Sc2Au2SnGe (P-4m2)

This crystal was built from ScAuSn (F-43m) by replacing 50% of the Sn by Ge in an ordered pattern.

Method
Our DFT code relaxed the cell in r2SCAN, with our DFT code's soft PAW datasets, plane waves to 500 eV, Gaussian smearing of 0.02 eV. A copy was also relaxed with PBEsol (our DFT code) and the machine-learned potential PET-OMat-S.

Computing times, on virtual CPUs of a shared Intel Xeon (Granite Rapids) server
Method | k-points | One run
r2SCAN (our DFT code) | 6×6×4 | 1.7 min on 1 CPU
r2SCAN (VASP) | 6×6×4 | not given
PBEsol (our DFT code) | 6×6×4 | 47 s on 1 CPU
mBJ (VASP) | 6×6×4 | not given
PET-OMat-S | n/a | under 1 s on 1 CPU
One run is the wall time to compute the 6-atom cell from scratch, at fixed geometry with those k-points, plus any analysis of its bands, orbitals and charges, which differs between methods.

Structure
The crystal is tetragonal (P-4m2). Its primitive cell in extended XYZ format, in Å:
6
Lattice="3.1756 0 -3.1756 3.1756 0 3.1756 0 -6.3573 0" pbc="T T T"
Sc 0 -3.179 0
Sc 3.176 0 0
Ge 0 0 0
Sn 3.176 -3.179 0
Au 1.588 -1.53 1.588
Au 1.588 -4.828 -1.588

Properties
Property | r2SCAN | PBEsol | PET-OMat-S
Formation energy (eV/atom) | −0.811 | −0.777 | −0.727
Bulk modulus (GPa) | n/a | 104 | 86
Shear modulus (GPa) | n/a | 47 | 38

Stability
At 0 K, PBEsol finds no imaginary vibration at the zone centre.